Triclinic H12CuSiN2O6 from first principles

H12CuSiN2O6 was built from H12CuSnN2O6 (P-1) by replacing Sn by Si.

How was it computed?
VASP relaxed the cell in r2SCAN+D3(BJ), with PBE PAW potentials (H, N, O, Si, Cu), a 520 eV cutoff, Gaussian smearing of 0.02 eV. That geometry also served for the hybrid HSE06 (VASP).

Computing times, on virtual CPUs of a shared Intel Xeon server
Method | k-points | One run
r2SCAN+D3(BJ) (VASP) | 5×4×3 | not given
r2SCAN+D3(BJ) (GPAW) | 5×4×3 | 7.3 min on 6 CPUs
r2SCAN (GPAW) | 5×4×3 | 6.6 min on 8 CPUs
HSE06 (VASP) | 3×2×2 | not given
One run is the wall time to compute the 22-atom cell from scratch, at fixed geometry with those k-points, plus any analysis of its bands, orbitals and charges, which differs between methods.

The spins were started parallel, and another order may lie lower.

What does the calculation predict?
Band gap (eV): r2SCAN+D3(BJ) gives 1.50, HSE06 gives 3.85
Formation energy (eV/atom): r2SCAN+D3(BJ) gives −1.064
Spin moment per atom (μB): r2SCAN+D3(BJ) gives 0.05, HSE06 gives 0.05
Volume per atom (Å³): r2SCAN+D3(BJ) gives 6.62

In r2SCAN+D3(BJ) the valence edge is mainly Cu d and O p; the conduction edge is mainly Cu d. Local-orbital vdW-DF-C09 in the program SIESTA disagrees on the band gap, giving 0.46 eV.

What is known of its stability?
At 0 K, the machine-learned potential SevenNet-0+D3(BJ) finds no imaginary vibration at the zone centre.

Where are the atoms?
data_H12CuSiN2O6
_symmetry_space_group_name_H-M 'P-1'
_symmetry_Int_Tables_number 2
_cell_length_a 4.584
_cell_length_b 5.243
_cell_length_c 6.367
_cell_angle_alpha 107.39
_cell_angle_beta 92.89
_cell_angle_gamma 91.45
loop_
_atom_site_label
_atom_site_fract_x
_atom_site_fract_y
_atom_site_fract_z
H1 0.6061 0.0216 0.2235
H2 0.2047 0.6483 0.1064
H3 0.4116 0.2735 0.0429
H4 0.1949 0.4938 0.6556
H5 0.4639 0.2883 0.6231
H6 0.2883 0.3378 0.4034
N1 0.2648 0.3163 0.5572
O1 0.8054 0.1022 0.2524
O2 0.2626 0.8368 0.1286
O3 0.2176 0.3002 0.1008
Cu1 0 0 0.5
Si1 0 0 0